Relaxed structures: In5Ga2P6As

In In5Ga2P6As, one Ga atom in 6 (next to 4 P) was replaced by Al, Zn or Cd. All runs used one cell of 42 atoms, in which the atoms and the lattice relaxed.

In5Ga2P6As (R3m), relaxed in r2SCAN:
{"group": "R3m", "cell": {"a": 4.104, "c": 70.665}, "sites": [["As", "3a", 0, 0, 0.4617], ["Ga", "3a", 0, 0, 0.2863], ["Ga", "3a", 0, 0, 0.4272], ["In", "3a", 0, 0, 0.1426], ["In", "3a", 0, 0, 0.5734], ["In", "3a", 0, 0, 0.7143], ["In", "3a", 0, 0, 0.858], ["In", "3a", 0, 0, 0.9989], ["P", "3a", 0, 0, 0.0349], ["P", "3a", 0, 0, 0.1786], ["P", "3a", 0, 0, 0.3196], ["P", "3a", 0, 0, 0.6096], ["P", "3a", 0, 0, 0.7506], ["P", "3a", 0, 0, 0.894]]}

In5Ga2P6As (R3m), relaxed in r2SCAN+SOC:
{"group": "R3m", "cell": {"a": 4.103, "c": 70.646}, "sites": [["As", "3a", 0, 0, 0.4618], ["Ga", "3a", 0, 0, 0.2863], ["Ga", "3a", 0, 0, 0.4272], ["In", "3a", 0, 0, 0.1427], ["In", "3a", 0, 0, 0.5735], ["In", "3a", 0, 0, 0.7144], ["In", "3a", 0, 0, 0.858], ["In", "3a", 0, 0, 0.999], ["P", "3a", 0, 0, 0.035], ["P", "3a", 0, 0, 0.1787], ["P", "3a", 0, 0, 0.3197], ["P", "3a", 0, 0, 0.6097], ["P", "3a", 0, 0, 0.7506], ["P", "3a", 0, 0, 0.8941]]}

In5Ga2P6As (started in R3m), relaxed in HISS:
{"group": "Cm", "cell": {"a": 7.062, "b": 4.077, "c": 23.518, "beta": 95.75}, "sites": [["As", "2a", 0.0381, 0.5, 0.6144], ["Ga", "2a", 0.0729, 0.5, 0.7184], ["Ga", "2a", 0.2137, 0.5, 0.1412], ["In", "2a", 0.001, 0, 0.0032], ["In", "2a", 0.1421, 0, 0.4261], ["In", "2a", 0.2857, 0, 0.8571], ["In", "2a", 0.3572, 0.5, 0.572], ["In", "2a", 0.4266, 0, 0.28], ["P", "2a", 0.106, 0, 0.3179], ["P", "2a", 0.1803, 0.5, 0.0408], ["P", "2a", 0.2495, 0, 0.7484], ["P", "2a", 0.3214, 0.5, 0.464], ["P", "2a", 0.3905, 0, 0.1713], ["P", "2a", 0.465, 0.5, 0.8951]]}

In5Ga2P6As (R3m), relaxed in HSE06:
{"group": "R3m", "cell": {"a": 4.105, "c": 70.661}, "sites": [["As", "3a", 0, 0, 0.4619], ["Ga", "3a", 0, 0, 0.2863], ["Ga", "3a", 0, 0, 0.4272], ["In", "3a", 0, 0, 0.1427], ["In", "3a", 0, 0, 0.5734], ["In", "3a", 0, 0, 0.7143], ["In", "3a", 0, 0, 0.858], ["In", "3a", 0, 0, 0.9989], ["P", "3a", 0, 0, 0.035], ["P", "3a", 0, 0, 0.1787], ["P", "3a", 0, 0, 0.3197], ["P", "3a", 0, 0, 0.6096], ["P", "3a", 0, 0, 0.7505], ["P", "3a", 0, 0, 0.8941]]}

Al substituting for Ga (next to 4 P) in In5Ga2P6As (R3m), 1 in 6, relaxed in r2SCAN:
42
Lattice="0.0004 7.1085 0 6.1567 3.5546 -0.0001 -2.052 -1.1847 -23.5525" pbc="T T T"
In -0.001 2.37 -23.475
In 2.054 5.925 -23.475
In 4.105 9.477 -23.476
P 0 0 -22.585
P 2.053 3.554 -22.585
P 4.105 7.109 -22.579
Ga 0 0 -20.226
Ga 2.053 3.555 -20.226
Al 4.105 7.109 -20.223
P -0.001 4.738 -19.528
P 4.105 4.741 -19.528
P 2.054 8.293 -19.528
In 2.051 1.186 -16.965
In 0.002 4.74 -16.965
In 4.105 4.737 -16.965
P 0 2.37 -16.066
P 2.053 5.924 -16.066
P 4.105 9.477 -16.066
In 0 2.37 -13.518
In 4.105 2.37 -13.518
In 2.053 5.924 -13.518
P 0 0 -12.621
P 2.052 3.554 -12.621
P 4.105 7.109 -12.621
In 0 0 -10.078
In 2.053 3.555 -10.078
In 4.105 7.109 -10.078
As 2.052 1.185 -9.073
As 0 4.739 -9.073
As 4.105 4.739 -9.073
Ga 2.052 1.185 -6.631
Ga 0 4.739 -6.631
Ga 4.105 4.739 -6.631
P 0 2.37 -5.931
P 4.105 2.37 -5.931
P 2.052 5.924 -5.931
In 0 2.37 -3.368
In 4.105 2.37 -3.368
In 2.052 5.924 -3.368
P 0 0 -2.47
P 2.053 3.554 -2.47
P 4.104 7.109 -2.47

Al substituting for Ga (next to 4 P) in In5Ga2P6As (R3m), 1 in 6, relaxed in PBEsol (doubtful: it relaxed to a cell whose proportions differ from the given one's by over 8%):
42
Lattice="0.0005 7.0801 -0.0001 6.1323 3.5405 -0.0001 -2.0437 -1.1799 -23.4459" pbc="T T T"
In -0.001 2.361 -23.369
In 2.046 5.901 -23.369
In 4.089 9.439 -23.369
P 0 0 -22.484
P 2.044 3.54 -22.484
P 4.089 7.08 -22.479
Ga 0 0 -20.13
Ga 2.045 3.54 -20.13
Al 4.089 7.081 -20.125
P 2.042 1.182 -19.441
P 0.003 4.721 -19.441
P 4.088 4.718 -19.441
In 2.043 1.181 -16.89
In 0.002 4.721 -16.89
In 4.089 4.719 -16.89
P 0 2.361 -15.995
P 2.046 5.901 -15.996
P 4.089 9.44 -15.996
In 0 2.36 -13.459
In 4.089 2.361 -13.459
In 2.045 5.9 -13.459
P 0 0 -12.568
P 2.044 3.54 -12.568
P 4.089 7.08 -12.568
In 0.001 0.001 -10.037
In 2.045 3.541 -10.037
In 4.089 7.081 -10.038
As 2.045 1.181 -9.031
As 0.001 4.72 -9.031
As 4.089 4.721 -9.031
Ga 2.044 1.18 -6.592
Ga 0.001 4.72 -6.592
Ga 4.089 4.721 -6.592
P 0 2.36 -5.902
P 4.088 2.36 -5.903
P 2.044 5.9 -5.903
In 0 2.36 -3.352
In 4.089 2.36 -3.352
In 2.044 5.9 -3.352
P 0 0 -2.458
P 2.045 3.54 -2.458
P 4.088 7.08 -2.458

Al substituting for Ga (next to 4 P) in In5Ga2P6As (R3m), 1 in 6, relaxed in HISS:
42
Lattice="0.0001 7.0636 0 6.1174 3.5319 0.0001 -2.0394 -1.1775 -23.396" pbc="T T T"
In -0.001 2.355 -23.321
In 4.078 2.354 -23.321
In 2.04 5.887 -23.321
P 0 0 -22.441
P 2.039 3.532 -22.441
P 4.078 7.064 -22.438
Ga 0 0 -20.09
Ga 2.039 3.532 -20.09
Al 4.078 7.064 -20.088
P 2.037 1.178 -19.39
P 0.002 4.71 -19.39
P 4.078 4.707 -19.39
In 2.037 1.178 -16.846
In 0.002 4.71 -16.846
In 4.078 4.707 -16.846
P -0.001 2.355 -15.958
P 2.04 5.887 -15.958
P 4.078 9.417 -15.958
In 0 2.355 -13.426
In 4.078 2.354 -13.426
In 2.039 5.886 -13.426
P 0 0 -12.541
P 2.039 3.532 -12.54
P 4.078 7.064 -12.54
In 0 0 -10.014
In 2.039 3.532 -10.014
In 4.078 7.064 -10.014
As 2.039 1.177 -9.021
As 0 4.709 -9.021
As 4.078 4.709 -9.021
Ga 2.039 1.177 -6.587
Ga 0 4.709 -6.587
Ga 4.078 4.709 -6.587
P 0 2.355 -5.887
P 4.078 2.354 -5.887
P 2.039 5.886 -5.887
In 0 2.355 -3.343
In 4.078 2.354 -3.343
In 2.039 5.886 -3.343
P 0 0 -2.455
P 2.039 3.532 -2.455
P 4.078 7.063 -2.455

Al substituting for Ga (next to 4 P) in In5Ga2P6As (R3m), 1 in 6, relaxed in HSE06:
42
Lattice="0.0001 7.1098 0 6.1574 3.5549 0.0001 -2.0527 -1.1851 -23.5474" pbc="T T T"
In -0.002 2.371 -23.469
In 2.054 5.926 -23.469
In 4.105 9.478 -23.469
P 0 0 -22.586
P 2.052 3.555 -22.586
P 4.105 7.11 -22.577
Ga 0 0 -20.22
Ga 2.052 3.555 -20.22
Al 4.105 7.11 -20.217
P -0.004 4.738 -19.519
P 4.105 4.744 -19.518
P 2.056 8.293 -19.518
In 2.052 1.185 -16.958
In 0 4.74 -16.958
In 4.105 4.739 -16.958
P 0 2.37 -16.063
P 4.105 2.37 -16.063
P 2.052 5.925 -16.063
In 0 2.37 -13.515
In 4.105 2.37 -13.515
In 2.052 5.925 -13.515
P 0 0 -12.623
P 2.052 3.555 -12.623
P 4.105 7.11 -12.624
In 0 0 -10.081
In 2.052 3.555 -10.081
In 4.105 7.11 -10.081
As 2.052 1.185 -9.079
As 0 4.74 -9.079
As 4.105 4.74 -9.079
Ga 2.052 1.185 -6.627
Ga 0 4.74 -6.627
Ga 4.105 4.74 -6.627
P 0 2.37 -5.923
P 4.105 2.37 -5.923
P 2.052 5.925 -5.923
In 0 2.37 -3.362
In 4.105 2.37 -3.362
In 2.053 5.925 -3.362
P 0 0 -2.469
P 2.052 3.555 -2.469
P 4.105 7.11 -2.469

Zn substituting for Ga (next to 4 P) in In5Ga2P6As (R3m), 1 in 6, relaxed in r2SCAN:
42
Lattice="0.0011 7.0933 -0.0002 6.1447 3.5476 -0.0004 -2.0471 -1.1819 -23.5912" pbc="T T T"
In -0.015 2.375 -23.489
In 2.067 5.922 -23.489
In 4.099 9.44 -23.489
P 0.001 0.001 -22.603
P 2.05 3.547 -22.603
P 4.098 7.095 -22.593
Ga 0.001 0.001 -20.215
Ga 2.05 3.548 -20.215
Zn 4.098 7.095 -20.221
P 2.035 1.191 -19.573
P 0.016 4.737 -19.574
P 4.098 4.714 -19.574
In 2.038 1.189 -17.042
In 0.012 4.735 -17.043
In 4.098 4.718 -17.043
P -0.008 2.369 -16.103
P 2.058 5.916 -16.103
P 4.098 9.449 -16.104
In -0.002 2.367 -13.578
In 2.053 5.914 -13.578
In 4.098 9.455 -13.578
P 0 0 -12.653
P 2.049 3.547 -12.654
P 4.097 7.094 -12.644
In 0.001 0.001 -10.126
In 2.05 3.547 -10.126
In 4.098 7.094 -10.118
As 2.047 1.184 -9.081
As 0.003 4.73 -9.083
As 4.097 4.728 -9.081
Ga 2.048 1.183 -6.624
Ga 0.002 4.73 -6.626
Ga 4.097 4.729 -6.624
P 0 2.366 -5.932
P 2.049 5.911 -5.932
P 4.099 9.458 -5.932
In 0.001 2.369 -3.354
In 2.046 5.91 -3.354
In 4.101 9.457 -3.354
P 0 0.005 -2.467
P 2.053 3.545 -2.467
P 4.093 7.092 -2.467

Zn substituting for Ga (next to 4 P) in In5Ga2P6As (R3m), 1 in 6, relaxed in PBEsol (doubtful: it relaxed to a cell whose proportions differ from the given one's by over 8%):
42
Lattice="0.0012 7.0591 -0.0002 6.1151 3.5306 -0.0003 -2.0375 -1.1763 -23.4985" pbc="T T T"
In -0.017 2.364 -23.395
In 2.059 5.894 -23.395
In 4.079 9.392 -23.396
P 0 0 -22.512
P 2.039 3.53 -22.512
P 4.078 7.06 -22.488
Ga 0.001 0 -20.13
Ga 2.039 3.53 -20.13
Zn 4.078 7.06 -20.132
P 2.034 1.18 -19.502
P 0.006 4.709 -19.503
P 4.077 4.701 -19.503
In 2.028 1.184 -16.981
In 0.012 4.713 -16.981
In 4.078 4.694 -16.982
P -0.008 2.358 -16.046
P 2.048 5.888 -16.046
P 4.078 9.403 -16.046
In -0.002 2.355 -13.532
In 2.043 5.885 -13.532
In 4.079 9.409 -13.532
P 0 0 -12.611
P 2.039 3.53 -12.611
P 4.078 7.06 -12.6
In 0.001 0.001 -10.096
In 2.04 3.53 -10.096
In 4.078 7.06 -10.087
As 2.037 1.178 -9.042
As 0.003 4.707 -9.044
As 4.078 4.705 -9.042
Ga 2.038 1.178 -6.588
Ga 0.002 4.707 -6.591
Ga 4.078 4.706 -6.588
P 0 2.354 -5.903
P 2.039 5.883 -5.903
P 4.079 9.412 -5.903
In 0.001 2.357 -3.338
In 2.036 5.881 -3.338
In 4.082 9.411 -3.338
P 0 0.005 -2.452
P 2.043 3.528 -2.452
P 4.074 7.058 -2.451

Zn substituting for Ga (next to 4 P) in In5Ga2P6As (R3m), 1 in 6, relaxed in HSE06:
42
Lattice="0.0005 7.1034 0.0003 6.1524 3.5521 0.0006 -2.0526 -1.185 -23.5629" pbc="T T T"
In -0.017 2.375 -23.46
In 2.063 5.927 -23.46
In 4.1 9.453 -23.459
P -0.003 -0.002 -22.582
P 2.048 3.55 -22.582
P 4.099 7.102 -22.582
Ga 0 0 -20.185
Ga 2.05 3.552 -20.185
Zn 4.102 7.104 -20.189
P 2.026 1.197 -19.543
P 0.022 4.748 -19.543
P 4.1 4.708 -19.543
In 2.039 1.19 -17.014
In 0.012 4.742 -17.014
In 4.102 4.723 -17.014
P -0.01 2.373 -16.084
P 2.06 5.925 -16.083
P 4.102 9.46 -16.083
In -0.003 2.369 -13.557
In 2.054 5.921 -13.557
In 4.102 9.468 -13.557
P 0 0 -12.643
P 2.051 3.552 -12.643
P 4.102 7.103 -12.634
In 0 0 -10.115
In 2.051 3.551 -10.115
In 4.101 7.103 -10.107
As 2.049 1.185 -9.078
As 0.001 4.736 -9.08
As 4.101 4.734 -9.078
Ga 2.049 1.184 -6.616
Ga 0 4.735 -6.618
Ga 4.101 4.735 -6.615
P -0.001 2.368 -5.921
P 2.05 5.919 -5.921
P 4.102 9.47 -5.921
In -0.001 2.371 -3.346
In 2.047 5.917 -3.346
In 4.104 9.469 -3.345
P -0.001 0.004 -2.466
P 2.054 3.549 -2.466
P 4.096 7.1 -2.466

Cd substituting for Ga (next to 4 P) in In5Ga2P6As (R3m), 1 in 6, relaxed in r2SCAN:
42
Lattice="0.0004 7.1249 -0.0018 6.171 3.5628 -0.0036 -2.0468 -1.1817 -23.6243" pbc="T T T"
In 0.014 2.379 -23.559
In 4.125 2.385 -23.56
In 2.064 5.942 -23.557
P 4.126 7.132 -22.771
P 0.011 0.007 -22.644
P 2.068 3.568 -22.645
Ga 0.008 0.005 -20.248
Ga 2.066 3.567 -20.25
Cd 4.122 7.129 -20.218
P 1.939 1.265 -19.555
P 4.122 4.609 -19.556
P 0.136 4.828 -19.556
In 2.034 1.208 -17.025
In 4.12 4.72 -17.027
In 0.034 4.769 -17.026
P -0.016 2.391 -16.1
P 2.085 5.954 -16.103
P 4.12 9.477 -16.104
In -0.004 2.383 -13.57
In 2.07 5.945 -13.572
In 4.119 9.493 -13.573
P 0.005 0.003 -12.666
P 2.062 3.565 -12.668
P 4.119 7.128 -12.644
In 0.004 0.003 -10.133
In 2.062 3.564 -10.135
In 4.117 7.126 -10.115
As 2.057 1.192 -9.101
As 4.118 4.748 -9.102
As 0.008 4.755 -9.107
Ga 0.005 4.753 -6.652
Ga 2.059 1.19 -6.644
Ga 4.117 4.75 -6.646
P 0.003 2.381 -5.958
P 2.059 5.938 -5.96
P 4.121 9.499 -5.962
In 0.002 2.386 -3.38
In 2.052 5.935 -3.381
In 4.125 9.496 -3.384
P 0.003 0.015 -2.505
P 2.072 3.557 -2.506
P 4.106 7.12 -2.506

Cd substituting for Ga (next to 4 P) in In5Ga2P6As (R3m), 1 in 6, relaxed in PBEsol (doubtful: it relaxed to a cell whose proportions differ from the given one's by over 8%):
42
Lattice="0.0001 7.0903 -0.0012 6.1405 3.5452 -0.0025 -2.0397 -1.1776 -23.5295" pbc="T T T"
In 0.009 2.366 -23.462
In 4.101 2.37 -23.463
In 2.052 5.911 -23.461
P 4.102 7.095 -22.662
P 0.007 0.005 -22.55
P 2.054 3.549 -22.551
Ga 0.005 0.004 -20.161
Ga 2.053 3.548 -20.162
Cd 4.099 7.093 -20.133
P 1.94 1.25 -19.481
P 4.099 4.6 -19.482
P 0.119 4.795 -19.482
In 2.023 1.201 -16.962
In 0.032 4.745 -16.963
In 4.098 4.696 -16.963
P -0.018 2.379 -16.041
P 2.073 5.924 -16.043
P 4.098 9.43 -16.044
In -0.005 2.371 -13.523
In 2.059 5.915 -13.524
In 4.098 9.446 -13.525
P 0.004 0.003 -12.622
P 2.051 3.547 -12.623
P 4.097 7.092 -12.597
In 0.003 0.003 -10.102
In 2.051 3.546 -10.103
In 4.095 7.091 -10.081
As 2.046 1.186 -9.061
As 0.008 4.731 -9.067
As 4.097 4.724 -9.062
Ga 2.047 1.184 -6.607
Ga 0.004 4.729 -6.615
Ga 4.096 4.726 -6.608
P 0.001 2.369 -5.928
P 2.047 5.909 -5.93
P 4.099 9.452 -5.931
In 0.001 2.374 -3.363
In 2.041 5.905 -3.364
In 4.104 9.449 -3.365
P 0.002 0.014 -2.489
P 2.06 3.54 -2.49
P 4.084 7.085 -2.489

Cd substituting for Ga (next to 4 P) in In5Ga2P6As (R3m), 1 in 6, relaxed in r2SCAN+SOC:
42
Lattice="0.0007 7.1224 -0.0029 6.1693 3.5618 -0.0058 -2.0399 -1.1777 -23.6179" pbc="T T T"
In 0.021 2.383 -23.554
In 4.131 2.388 -23.557
In 2.071 5.944 -23.552
P 4.133 7.134 -22.767
P 0.018 0.011 -22.638
P 2.075 3.571 -22.641
Ga 0.013 0.009 -20.243
Ga 2.07 3.568 -20.246
Cd 4.125 7.13 -20.215
P 4.126 4.611 -19.552
P 0.141 4.829 -19.552
P 1.944 1.268 -19.549
In 2.037 1.209 -17.021
In 4.122 4.721 -17.024
In 0.037 4.769 -17.022
P -0.013 2.393 -16.097
P 2.088 5.954 -16.101
P 4.123 9.477 -16.103
In -0.001 2.384 -13.566
In 2.072 5.944 -13.57
In 4.121 9.491 -13.572
P 0.008 0.005 -12.664
P 2.065 3.566 -12.667
P 4.121 7.127 -12.644
In 0.006 0.005 -10.132
In 2.064 3.564 -10.135
In 4.118 7.126 -10.116
As 2.059 1.193 -9.1
As 4.12 4.748 -9.103
As 0.011 4.754 -9.106
Ga 0.007 4.752 -6.651
Ga 2.06 1.191 -6.644
Ga 4.118 4.75 -6.646
P 0.005 2.381 -5.957
P 2.061 5.938 -5.959
P 4.122 9.497 -5.963
In 0.004 2.386 -3.38
In 2.054 5.934 -3.382
In 4.126 9.494 -3.385
P 0.005 0.016 -2.504
P 2.073 3.557 -2.507
P 4.107 7.119 -2.506

Cd substituting for Ga (next to 4 P) in In5Ga2P6As (R3m), 1 in 6, relaxed in HSE06:
42
Lattice="0.0004 7.1295 0.0003 6.175 3.5651 0.0007 -2.0603 -1.1895 -23.6104" pbc="T T T"
In 0.003 2.372 -23.54
In 4.114 2.381 -23.54
In 2.052 5.937 -23.54
P 4.114 7.128 -22.762
P -0.003 -0.002 -22.635
P 2.056 3.563 -22.635
Ga -0.001 -0.001 -20.231
Ga 2.057 3.564 -20.23
Cd 4.116 7.129 -20.204
P 1.933 1.259 -19.537
P 4.115 4.609 -19.537
P 0.122 4.823 -19.537
In 2.03 1.204 -17.01
In 4.116 4.721 -17.01
In 0.028 4.769 -17.01
P -0.022 2.389 -16.091
P 2.08 5.953 -16.09
P 4.116 9.481 -16.09
In -0.008 2.381 -13.561
In 2.065 5.945 -13.561
In 4.117 9.498 -13.56
P -0.001 0 -12.662
P 2.058 3.564 -12.661
P 4.116 7.129 -12.639
In 0 0.001 -10.13
In 2.059 3.564 -10.13
In 4.116 7.129 -10.111
As 2.054 1.19 -9.1
As 4.116 4.749 -9.1
As 0.003 4.755 -9.105
Ga 2.056 1.189 -6.636
Ga 0.001 4.753 -6.643
Ga 4.116 4.751 -6.635
P -0.002 2.379 -5.947
P 2.056 5.94 -5.947
P 4.119 9.503 -5.947
In -0.001 2.385 -3.371
In 2.05 5.937 -3.371
In 4.124 9.501 -3.371
P -0.001 0.012 -2.502
P 2.068 3.558 -2.502
P 4.105 7.123 -2.501
